Relaxed structures: YLuGa2O6

Hydrostatic pressure was applied to YLuGa2O6. The atoms and the lattice relaxed at each pressure.

YLuGa2O6 (I-42m), at 2.5 GPa, relaxed in PBE (VASP):
{"group": "I-42m", "cell": {"a": 5.367, "c": 7.612}, "sites": [["Ga", "4d", 0, 0.5, 0.25], ["Lu", "2a", 0, 0, 0], ["O", "4c", 0, 0.5, 0], ["O", "8i", 0.1735, 0.1735, 0.7564], ["Y", "2b", 0, 0, 0.5]]}

YLuGa2O6 (I-42m), at 5 GPa, relaxed in PBE (VASP):
{"group": "I-42m", "cell": {"a": 5.336, "c": 7.598}, "sites": [["Ga", "4d", 0, 0.5, 0.25], ["Lu", "2a", 0, 0, 0], ["O", "4c", 0, 0.5, 0], ["O", "8i", 0.1736, 0.1736, 0.7564], ["Y", "2b", 0, 0, 0.5]]}

YLuGa2O6 (I-42m), at 7.5 GPa, relaxed in PBE (VASP):
{"group": "I-42m", "cell": {"a": 5.308, "c": 7.584}, "sites": [["Ga", "4d", 0, 0.5, 0.25], ["Lu", "2a", 0, 0, 0], ["O", "4c", 0, 0.5, 0], ["O", "8i", 0.1738, 0.1738, 0.7564], ["Y", "2b", 0, 0, 0.5]]}

YLuGa2O6 (I-42m), at 10 GPa, relaxed in PBE (VASP):
{"group": "I-42m", "cell": {"a": 5.282, "c": 7.57}, "sites": [["Ga", "4d", 0, 0.5, 0.25], ["Lu", "2a", 0, 0, 0], ["O", "4c", 0, 0.5, 0], ["O", "8i", 0.1739, 0.1739, 0.7563], ["Y", "2b", 0, 0, 0.5]]}
